Computed properties of CsGeSbI6 (P-31m)

CsGeSbI6 was built from CsGeSbBr6 (P312) by replacing Br by I, then rearranging the Ge and Sb atoms into a pattern of space group P-31m.

The geometry is from HSE06 (VASP, 500 eV cutoff) under symmetry constraints. Single-point runs followed with G0W0@PBE (VASP).

Computing times, on virtual CPUs of a shared Intel Xeon server
Method | k-points | One run
HSE06 (VASP) | 2×2×1 | 6.4 min on 6 CPUs
r2SCAN (VASP) | 4×4×1 | 5 min on 4 CPUs
mBJ (VASP) | 4×4×1 | 9.1 min on 2 CPUs
revPBE0 (VASP) | 2×2×1 | 4.5 min on 8 CPUs
G0W0@PBE (VASP) | 2×2×1 | 24 min on 16 CPUs
evGW0@r2SCAN (VASP) | 2×2×1 | 24 min on 16 CPUs
One run is the wall time to compute the 18-atom cell from scratch, at fixed geometry with those k-points, plus any analysis of its bands, orbitals and charges, which differs between methods. Semilocal runs correct the energies, forces and stresses of HSE06 (VASP) and revPBE0 (VASP) for a coarse k-mesh, and a single run's time leaves them out.

An atom moved by 0.9 Å as the cell relaxed, so its bonds may not be those that it was built with. The G0W0@PBE k-mesh misses a band edge, which was reached by a step of 0.11 eV along the r2SCAN bands. Spin-orbit coupling is left out of the properties listed below, though the crystal holds I and Sb. The formation energy's elemental references include the I2 molecule. The HSE06 k-mesh is coarse, which can put its gap about 0.05 eV off.

Method | Band gap (eV) | Formation energy (eV/atom) | Volume per atom (Å³)
HSE06 | 0.71 | −0.670 | 49.01
G0W0@PBE | 1.25 | n/a | n/a

In HSE06 the gap is indirect; the conduction edge is mainly Sb p and I p. The self-consistent evGW0@r2SCAN in the program VASP gives a band gap of 1.43 eV. The machine-learned potential PET-OMAD-S+D3(BJ) disagrees on the volume per atom, giving 40.67 Å³. Local-orbital PBEsol in the program PySCF disagrees on the band gap, giving 0.15 eV.

At 0 K, the machine-learned potential PET-OMAD-S+D3(BJ) finds almost no stiffness against one strain. In HSE06 another ordering, of space group P312, lies 60 meV/atom lower.

The crystal is trigonal (P-31m). Its primitive cell in fractional coordinates:
a, b, c = 7.96, 7.96, 16.075 Å; α, β, γ = 90°, 90°, 120°
Ge 0.3333 0.6667 0.25
Ge 0.6667 0.3333 0.25
Sb 0.3333 0.6667 0.75
Sb 0.6667 0.3333 0.75
I 0 0.4398 0.1314
I 0 0.3742 0.6421
I 0.5602 0.5602 0.1314
I 0.6258 0.6258 0.6421
I 0.4398 0 0.1314
I 0.3742 0 0.6421
I 0.5602 0 0.3686
I 0.6258 0 0.8579
I 0.4398 0.4398 0.3686
I 0.3742 0.3742 0.8579
I 0 0.5602 0.3686
I 0 0.6258 0.8579
Cs 0 0 0.0643
Cs 0 0 0.4357